Relaxed structures: GeSi9

Biaxial strain was applied to GeSi9 in the (001) plane. Positive strain is tensile. The atoms and the rest of the lattice relaxed, so that the only stress is the imposed one.

GeSi9 (I-4), -0.8% biaxial strain in the (001) plane, relaxed in PBEsol (Quantum ESPRESSO):
{"group": "I-4", "cell": {"a": 8.553, "c": 5.487}, "sites": [["Ge", "2a", 0, 0, 0], ["Si", "2c", 0, 0.5, 0.25], ["Si", "8g", 0.1, 0.301, 0.5002], ["Si", "8g", 0.1015, 0.7975, 0.7456]]}

GeSi9 (I-4), -1.6% biaxial strain in the (001) plane, relaxed in PBEsol (Quantum ESPRESSO):
{"group": "I-4", "cell": {"a": 8.484, "c": 5.521}, "sites": [["Ge", "2a", 0, 0, 0], ["Si", "2c", 0, 0.5, 0.25], ["Si", "8g", 0.1, 0.301, 0.5002], ["Si", "8g", 0.1015, 0.7975, 0.7456]]}

GeSi9 (I-4), -2.4% biaxial strain in the (001) plane, relaxed in PBEsol (Quantum ESPRESSO):
{"group": "I-4", "cell": {"a": 8.415, "c": 5.555}, "sites": [["Ge", "2a", 0, 0, 0], ["Si", "2c", 0, 0.5, 0.25], ["Si", "8g", 0.1001, 0.3011, 0.5001], ["Si", "8g", 0.1015, 0.7975, 0.7456]]}

GeSi9 (I-4), -2.4% biaxial strain in the (001) plane, other dimensions held, relaxed in PBEsol (Quantum ESPRESSO):
{"group": "I-4", "cell": {"a": 8.415, "c": 5.451}, "sites": [["Ge", "2a", 0, 0, 0], ["Si", "2c", 0, 0.5, 0.25], ["Si", "8g", 0.1001, 0.301, 0.5001], ["Si", "8g", 0.1014, 0.7975, 0.7456]]}
